Relaxed structures: ZnO

The crystal structure of ZnO was changed from wurtzite to P42/mnm or P63/mmc. The composition was held, and the atoms and the lattice relaxed within each structure's symmetry.

ZnO (P63/mmc), unstable to distortion according to a learned potential, relaxed in PBE+D3(BJ) (Quantum ESPRESSO) (doubtful):
{"group": "P6_3/mmc", "cell": {"a": 3.269, "c": 6.041}, "sites": [["O", "2c", "1/3", "2/3", 0.25], ["Zn", "2b", 0, 0, 0.25]]}
